Relaxed structures: LaNbO4

In LaNbO4, one Nb atom in 4 was replaced by Al, Y or Pd. All runs used one cell of 24 atoms, in which the atoms and the lattice relaxed.

Al substituting for Nb in LaNbO4 (C2/c), 1 in 4, spin-polarized, relaxed in r2SCAN:
24
Lattice="-0.2253 -5.7899 -3.8878 -0.2253 5.7899 -3.8878 7.4041 0 -0.0716" pbc="T T T"
O 4.544 -0.452 -7.086
Al 2.382 1.155 -6.83
O 0.221 -0.452 -6.574
O 5.72 3.444 -5.322
O 2.054 -2.363 -5.222
O 2.496 0.392 -5.243
La 4.346 -1.453 -4.921
Nb 0.671 -1.184 -4.89
La 0.644 4.337 -4.852
O 6.028 0.416 -4.64
O 2.936 3.427 -4.551
O 6.674 -2.346 -4.523
O 3.962 -3.508 -3.36
O 0.331 2.39 -3.299
O 0.942 -0.38 -3.166
La 6.31 -4.309 -2.978
Nb 6.31 1.277 -2.978
La 2.608 1.481 -2.943
O 4.273 -0.38 -2.72
O 4.884 2.39 -2.586
O 1.253 -3.508 -2.525
O 6.591 0.416 -1.317
Nb 4.544 -1.184 -0.995
O 2.719 0.392 -0.643

Al substituting for Nb in LaNbO4 (C2/c), 1 in 4, spin-polarized, relaxed in PBEsol:
24
Lattice="-0.255 -5.7186 -3.8906 -0.255 5.7186 -3.8906 7.2848 0 -0.0082" pbc="T T T"
O 4.376 -0.453 -7.003
Al 2.286 1.204 -6.812
O 0.195 -0.453 -6.621
O 5.593 3.39 -5.251
O 1.982 -2.327 -5.225
O 2.391 0.378 -5.215
La 4.242 -1.487 -4.852
Nb 0.604 -1.125 -4.905
La 0.584 4.232 -4.881
O 5.953 0.363 -4.624
O 6.518 -2.328 -4.49
O 2.845 3.391 -4.508
O 3.914 -3.431 -3.327
O 0.294 2.352 -3.274
O 0.849 -0.335 -3.149
La 6.183 -4.24 -2.925
Nb 6.183 1.188 -2.925
La 2.541 1.481 -2.921
O 4.232 -0.335 -2.693
O 4.787 2.352 -2.568
O 1.167 -3.431 -2.515
O 6.413 0.363 -1.227
Nb 4.477 -1.125 -0.938
O 2.69 0.378 -0.628

Al substituting for Nb in LaNbO4 (C2/c), 1 in 4, spin-polarized, relaxed in r2SCAN+D3(BJ):
24
Lattice="-0.2298 -5.7599 -3.8825 -0.2298 5.7599 -3.8825 7.3714 0 -0.0611" pbc="T T T"
O 4.501 -0.442 -7.063
Al 2.362 1.14 -6.817
O 0.223 -0.442 -6.571
O 5.697 3.42 -5.3
O 2.033 -2.359 -5.203
O 2.473 0.386 -5.225
La 4.315 -1.447 -4.907
Nb 0.654 -1.171 -4.883
La 0.639 4.313 -4.845
O 6.01 0.406 -4.633
O 6.629 -2.34 -4.513
O 2.921 3.401 -4.549
O 3.939 -3.481 -3.339
O 0.326 2.382 -3.288
O 0.918 -0.371 -3.155
La 6.278 -4.28 -2.965
Nb 6.278 1.261 -2.965
La 2.592 1.476 -2.935
O 4.266 -0.371 -2.715
O 4.858 2.382 -2.582
O 1.245 -3.481 -2.531
O 6.545 0.406 -1.298
Nb 4.53 -1.171 -0.987
O 2.711 0.386 -0.644

Al substituting for Nb in LaNbO4 (C2/c), 1 in 4, spin-polarized, relaxed in HSE06:
24
Lattice="-0.2232 -5.7938 -3.8749 -0.2232 5.7938 -3.8749 7.3955 0 -0.0749" pbc="T T T"
O 4.522 -0.419 -7.09
Al 2.383 1.059 -6.809
O 0.244 -0.419 -6.528
O 5.71 3.475 -5.312
O 2.051 -2.378 -5.195
O 2.521 0.352 -5.207
La 4.339 -1.423 -4.925
Nb 0.693 -1.192 -4.864
La 0.65 4.371 -4.818
O 5.989 0.455 -4.625
O 6.674 -2.319 -4.507
O 2.938 3.416 -4.548
O 3.935 -3.522 -3.324
O 0.33 2.388 -3.309
O 0.947 -0.392 -3.155
La 6.304 -4.301 -2.972
Nb 6.304 1.298 -2.972
La 2.606 1.465 -2.934
O 4.264 -0.392 -2.713
O 4.882 2.388 -2.56
O 1.277 -3.522 -2.544
O 6.618 0.455 -1.319
Nb 4.519 -1.192 -1.005
O 2.691 0.352 -0.662

Y substituting for Nb in LaNbO4 (C2/c), 1 in 4, spin-polarized, relaxed in r2SCAN:
24
Lattice="-0.2009 -5.7649 -3.944 -0.2009 5.7649 -3.944 7.5315 0 -0.1252" pbc="T T T"
O 4.43 -0.351 -7.326
Y 2.473 1.131 -6.949
O 0.516 -0.351 -6.572
O 5.753 3.449 -5.391
O 2.22 -2.546 -5.171
La 4.554 -1.428 -5.032
O 2.677 0.122 -5.046
Nb 0.905 -1.242 -4.911
La 0.593 4.337 -4.922
O 6.071 0.495 -4.782
O 2.927 3.218 -4.783
O 6.925 -2.316 -4.688
O 0.333 2.381 -3.362
O 4.332 -3.165 -3.318
O 0.839 -0.355 -3.227
La 6.439 -4.267 -3.068
Nb 6.439 1.259 -3.068
La 2.674 1.392 -3.005
O 4.508 -0.355 -2.783
O 1.015 -3.165 -2.692
O 5.014 2.381 -2.647
O 6.807 0.495 -1.353
Nb 4.442 -1.242 -1.099
O 2.67 0.122 -0.964

Y substituting for Nb in LaNbO4 (C2/c), 1 in 4, spin-polarized, relaxed in PBEsol:
24
Lattice="-0.2298 -5.6823 -3.9465 -0.2298 5.6823 -3.9465 7.4276 0 -0.0649" pbc="T T T"
O 4.302 -0.35 -7.255
Y 2.383 1.177 -6.931
O 0.464 -0.35 -6.606
O 5.716 3.406 -5.259
O 2.107 -2.502 -5.2
La 4.417 -1.451 -5
O 2.564 0.139 -5.005
Nb 0.788 -1.205 -4.928
La 0.579 4.231 -4.915
O 6.002 0.456 -4.766
O 6.708 -2.277 -4.72
O 2.89 3.18 -4.715
O 4.253 -3.115 -3.318
O 0.322 2.327 -3.333
O 0.728 -0.34 -3.206
La 6.327 -4.141 -3.017
Nb 6.327 1.175 -3.017
La 2.613 1.378 -2.984
O 4.498 -0.34 -2.763
O 0.973 -3.115 -2.651
O 4.904 2.327 -2.636
O 6.651 0.456 -1.268
Nb 4.438 -1.205 -1.041
O 2.662 0.139 -0.963

Y substituting for Nb in LaNbO4 (C2/c), 1 in 4, spin-polarized, relaxed in r2SCAN+D3(BJ):
24
Lattice="-0.1989 -5.7381 -3.9344 -0.1989 5.7381 -3.9344 7.5021 0 -0.1272" pbc="T T T"
O 4.414 -0.352 -7.308
Y 2.465 1.136 -6.933
O 0.517 -0.352 -6.558
O 5.734 3.421 -5.381
O 2.219 -2.542 -5.152
La 4.54 -1.425 -5.024
O 2.664 0.121 -5.033
Nb 0.904 -1.236 -4.896
La 0.589 4.313 -4.908
O 6.059 0.486 -4.779
O 2.91 3.196 -4.78
O 6.897 -2.317 -4.678
O 4.318 -3.135 -3.297
O 0.335 2.377 -3.345
O 0.825 -0.343 -3.217
La 6.415 -4.25 -3.062
Nb 6.415 1.246 -3.062
La 2.664 1.392 -2.999
O 4.503 -0.343 -2.78
O 1.011 -3.135 -2.7
O 4.993 2.377 -2.653
O 6.771 0.486 -1.345
Nb 4.425 -1.236 -1.101
O 2.664 0.121 -0.964

Y substituting for Nb in LaNbO4 (C2/c), 1 in 4, spin-polarized, relaxed in HSE06:
24
Lattice="-0.2263 -5.7892 -3.9521 -0.2263 5.7892 -3.9521 7.4875 0 -0.0746" pbc="T T T"
O 4.356 -0.335 -7.301
Y 2.412 1.031 -6.944
O 0.467 -0.335 -6.587
O 5.714 3.501 -5.365
O 2.119 -2.523 -5.176
La 4.496 -1.412 -5.035
O 2.618 0.126 -5.019
Nb 0.826 -1.23 -4.906
La 0.554 4.377 -4.901
O 6.009 0.521 -4.763
O 2.931 3.266 -4.76
O 6.823 -2.289 -4.646
O 4.235 -3.213 -3.362
O 0.304 2.358 -3.384
O 0.798 -0.387 -3.206
La 6.382 -4.26 -3.029
Nb 6.382 1.243 -3.029
La 2.638 1.392 -2.992
O 4.479 -0.387 -2.778
O 1.041 -3.213 -2.622
O 4.972 2.358 -2.6
O 6.754 0.521 -1.296
Nb 4.451 -1.23 -1.078
O 2.658 0.126 -0.965

Pd substituting for Nb in LaNbO4 (C2/c), 1 in 4, spin-polarized, relaxed in r2SCAN:
24
Lattice="-0.3284 -5.7014 -4.0268 -0.3284 5.7014 -4.0268 7.1895 0 0.1321" pbc="T T T"
O 3.86 -0.363 -7.166
Pd 2.121 0.932 -6.997
O 0.383 -0.363 -6.828
O 1.836 -2.296 -5.362
O 5.442 3.39 -5.303
O 2.28 0.419 -5.113
La 0.524 4.168 -5.072
Nb 0.488 -1.084 -4.996
La 4.047 -1.533 -4.896
O 5.865 0.367 -4.698
O 2.736 3.405 -4.606
O 6.318 -2.311 -4.533
O 0.198 2.344 -3.368
O 3.775 -3.415 -3.283
O 0.694 -0.372 -3.209
La 2.45 1.55 -2.971
La 6.045 -4.21 -2.905
Nb 6.045 1.115 -2.905
O 1.124 -3.415 -2.658
O 4.205 -0.372 -2.732
O 4.701 2.344 -2.573
O 6.224 0.367 -1.111
Nb 4.412 -1.084 -0.945
O 2.62 0.419 -0.828

Pd substituting for Nb in LaNbO4 (C2/c), 1 in 4, spin-polarized, relaxed in PBEsol:
24
Lattice="-0.325 -5.645 -4.0149 -0.325 5.645 -4.0149 7.1223 0 0.1312" pbc="T T T"
O 3.809 -0.359 -7.131
Pd 2.102 0.912 -6.977
O 0.395 -0.359 -6.823
O 1.823 -2.287 -5.342
O 5.395 3.346 -5.296
O 2.239 0.412 -5.085
La 0.518 4.12 -5.058
Nb 0.485 -1.058 -4.977
La 4.012 -1.525 -4.881
O 5.824 0.355 -4.703
O 2.706 3.358 -4.597
O 6.257 -2.299 -4.512
O 0.199 2.333 -3.36
O 3.746 -3.371 -3.283
O 0.673 -0.355 -3.18
La 2.427 1.538 -2.962
La 5.988 -4.165 -2.896
Nb 5.988 1.089 -2.896
O 4.181 -0.355 -2.744
O 1.108 -3.371 -2.641
O 4.656 2.333 -2.564
O 6.153 0.355 -1.09
Nb 4.369 -1.058 -0.947
O 2.616 0.412 -0.839

Pd substituting for Nb in LaNbO4 (C2/c), 1 in 4, spin-polarized, relaxed in r2SCAN+D3(BJ):
24
Lattice="-0.3276 -5.6731 -4.0195 -0.3276 5.6731 -4.0195 7.1699 0 0.1321" pbc="T T T"
O 3.847 -0.363 -7.15
Pd 2.115 0.929 -6.985
O 0.384 -0.363 -6.819
O 1.832 -2.293 -5.349
O 5.429 3.364 -5.29
O 2.269 0.417 -5.102
La 0.521 4.148 -5.061
Nb 0.486 -1.08 -4.987
La 4.037 -1.525 -4.889
O 5.852 0.364 -4.694
O 2.727 3.38 -4.601
O 6.299 -2.309 -4.527
O 0.198 2.341 -3.359
O 3.765 -3.39 -3.273
O 0.686 -0.367 -3.2
La 2.443 1.542 -2.965
La 6.028 -4.191 -2.899
Nb 6.028 1.11 -2.899
O 1.121 -3.39 -2.658
O 4.2 -0.367 -2.73
O 4.688 2.341 -2.572
O 6.204 0.364 -1.104
Nb 4.4 -1.08 -0.943
O 2.617 0.417 -0.828

Pd substituting for Nb in LaNbO4 (C2/c), 1 in 4, spin-polarized, relaxed in HSE06:
24
Lattice="-0.328 -5.7021 -4.0092 -0.328 5.7021 -4.0092 7.1624 0 0.133" pbc="T T T"
O 3.844 -0.359 -7.135
Pd 2.112 0.934 -6.966
O 0.379 -0.359 -6.797
O 1.824 -2.282 -5.346
O 5.416 3.405 -5.279
O 2.273 0.419 -5.103
Nb 0.486 -1.079 -4.979
La 0.52 4.167 -5.049
La 4.032 -1.535 -4.874
O 5.838 0.366 -4.675
O 2.727 3.42 -4.578
O 6.298 -2.297 -4.512
O 0.193 2.327 -3.358
O 3.752 -3.433 -3.265
O 0.696 -0.372 -3.199
La 2.44 1.553 -2.957
La 6.021 -4.21 -2.891
Nb 6.021 1.108 -2.891
O 4.183 -0.372 -2.715
O 1.128 -3.433 -2.649
O 4.686 2.327 -2.556
O 6.204 0.366 -1.106
Nb 4.394 -1.079 -0.935
O 2.606 0.419 -0.811
